Relaxed structures: Cs8AgAuBr6

In Cs8AgAuBr6, every Cs atom was replaced by Li, Na, K or Rb. Each began in the structure of Cs8AgAuBr6, and the atoms and the lattice relaxed within its symmetry.

Cs8AgAuBr6 (Immm), relaxed in PBEsol (GPAW):
{"group": "Immm", "cell": {"a": 10.191, "b": 10.24, "c": 14.443}, "sites": [["Ag", "2c", 0, 0, 0.5], ["Au", "2d", 0, 0.5, 0], ["Br", "2a", 0, 0, 0], ["Br", "2b", 0, 0.5, 0.5], ["Br", "8k", 0.25, 0.25, 0.25], ["Cs", "4i", 0, 0, 0.2474], ["Cs", "4j", 0, 0.5, 0.2495], ["Cs", "8n", 0.247, 0.2469, 0]]}

Li8AgAuBr6 (Immm), relaxed in PBEsol (GPAW):
{"group": "Immm", "cell": {"a": 7.56, "b": 7.719, "c": 10.913}, "sites": [["Ag", "2d", 0, 0.5, 0], ["Au", "2c", 0, 0, 0.5], ["Br", "2a", 0, 0, 0], ["Br", "2b", 0, 0.5, 0.5], ["Br", "8k", 0.25, 0.25, 0.25], ["Li", "4i", 0, 0, 0.2488], ["Li", "4j", 0, 0.5, 0.254], ["Li", "8n", 0.2476, 0.2562, 0.5]]}

Li8AgAuBr6 (Immm), relaxed in r2SCAN (VASP):
{"group": "Immm", "cell": {"a": 7.612, "b": 7.758, "c": 11.002}, "sites": [["Ag", "2d", 0, 0.5, 0], ["Au", "2c", 0, 0, 0.5], ["Br", "2a", 0, 0, 0], ["Br", "2b", 0, 0.5, 0.5], ["Br", "8k", 0.25, 0.25, 0.25], ["Li", "4i", 0, 0, 0.25], ["Li", "4j", 0, 0.5, 0.2541], ["Li", "8n", 0.2487, 0.2574, 0.5]]}

Na8AgAuBr6 (Immm), relaxed in PBEsol (GPAW):
{"group": "Immm", "cell": {"a": 8.332, "b": 8.492, "c": 11.951}, "sites": [["Ag", "2d", 0, 0.5, 0], ["Au", "2c", 0, 0, 0.5], ["Br", "2a", 0, 0, 0], ["Br", "2b", 0, 0.5, 0.5], ["Br", "8k", 0.25, 0.25, 0.25], ["Na", "4i", 0, 0, 0.2482], ["Na", "4j", 0, 0.5, 0.254], ["Na", "8n", 0.248, 0.256, 0.5]]}

Na8AgAuBr6 (Immm), relaxed in r2SCAN (VASP):
{"group": "Immm", "cell": {"a": 8.372, "b": 8.494, "c": 11.977}, "sites": [["Ag", "2d", 0, 0.5, 0], ["Au", "2c", 0, 0, 0.5], ["Br", "2a", 0, 0, 0], ["Br", "2b", 0, 0.5, 0.5], ["Br", "8k", 0.25, 0.25, 0.25], ["Na", "4i", 0, 0, 0.2471], ["Na", "4j", 0, 0.5, 0.2539], ["Na", "8n", 0.2473, 0.2549, 0.5]]}

K8AgAuBr6 (Immm), relaxed in PBEsol (GPAW):
{"group": "Immm", "cell": {"a": 9.273, "b": 9.367, "c": 13.189}, "sites": [["Ag", "2d", 0, 0.5, 0], ["Au", "2c", 0, 0, 0.5], ["Br", "2a", 0, 0, 0], ["Br", "2b", 0, 0.5, 0.5], ["Br", "8k", 0.25, 0.25, 0.25], ["K", "4i", 0, 0, 0.2486], ["K", "4j", 0, 0.5, 0.2539], ["K", "8n", 0.2477, 0.2562, 0.5]]}

K8AgAuBr6 (Immm), relaxed in r2SCAN (VASP):
{"group": "Immm", "cell": {"a": 9.367, "b": 9.452, "c": 13.316}, "sites": [["Ag", "2d", 0, 0.5, 0], ["Au", "2c", 0, 0, 0.5], ["Br", "2a", 0, 0, 0], ["Br", "2b", 0, 0.5, 0.5], ["Br", "8k", 0.25, 0.25, 0.25], ["K", "4i", 0, 0, 0.2487], ["K", "4j", 0, 0.5, 0.2538], ["K", "8n", 0.2476, 0.2558, 0.5]]}

Rb8AgAuBr6 (Immm), relaxed in PBEsol (GPAW):
{"group": "Immm", "cell": {"a": 9.709, "b": 9.776, "c": 13.779}, "sites": [["Ag", "2d", 0, 0.5, 0], ["Au", "2c", 0, 0, 0.5], ["Br", "2a", 0, 0, 0], ["Br", "2b", 0, 0.5, 0.5], ["Br", "8k", 0.25, 0.25, 0.25], ["Rb", "4i", 0, 0, 0.2492], ["Rb", "4j", 0, 0.5, 0.2534], ["Rb", "8n", 0.2475, 0.2551, 0.5]]}

Rb8AgAuBr6 (Immm), relaxed in r2SCAN (VASP):
{"group": "Immm", "cell": {"a": 9.826, "b": 9.887, "c": 13.941}, "sites": [["Ag", "2d", 0, 0.5, 0], ["Au", "2c", 0, 0, 0.5], ["Br", "2a", 0, 0, 0], ["Br", "2b", 0, 0.5, 0.5], ["Br", "8k", 0.25, 0.25, 0.25], ["Rb", "4i", 0, 0, 0.2492], ["Rb", "4j", 0, 0.5, 0.2534], ["Rb", "8n", 0.2474, 0.255, 0.5]]}

Rb8AgAuBr6 (Immm), held on the lattice of Cs8AgAuBr6, relaxed in HSE06 (VASP):
{"group": "Immm", "cell": {"a": 10.49, "b": 10.495, "c": 14.835}, "sites": [["Ag", "2c", 0, 0, 0.5], ["Au", "2d", 0, 0.5, 0], ["Br", "2a", 0, 0, 0], ["Br", "2b", 0, 0.5, 0.5], ["Br", "8k", 0.25, 0.25, 0.25], ["Rb", "4i", 0, 0, 0.2443], ["Rb", "4j", 0, 0.5, 0.2524], ["Rb", "8n", 0.247, 0.2409, 0]]}

Rb8AgAuBr6 (Immm), held on the lattice of Cs8AgAuBr6, relaxed in PBEsol (GPAW):
{"group": "Immm", "cell": {"a": 10.191, "b": 10.24, "c": 14.443}, "sites": [["Ag", "2c", 0, 0, 0.5], ["Au", "2d", 0, 0.5, 0], ["Br", "2a", 0, 0, 0], ["Br", "2b", 0, 0.5, 0.5], ["Br", "8k", 0.25, 0.25, 0.25], ["Rb", "4i", 0, 0, 0.2455], ["Rb", "4j", 0, 0.5, 0.2513], ["Rb", "8n", 0.2471, 0.2431, 0]]}

Rb8AgAuBr6 (Immm), held on the lattice of Cs8AgAuBr6, relaxed in r2SCAN (VASP):
{"group": "Immm", "cell": {"a": 10.372, "b": 10.416, "c": 14.695}, "sites": [["Ag", "2d", 0, 0.5, 0], ["Au", "2c", 0, 0, 0.5], ["Br", "2a", 0, 0, 0], ["Br", "2b", 0, 0.5, 0.5], ["Br", "8k", 0.25, 0.25, 0.25], ["Rb", "4i", 0, 0, 0.2487], ["Rb", "4j", 0, 0.5, 0.2546], ["Rb", "8n", 0.2469, 0.2569, 0.5]]}
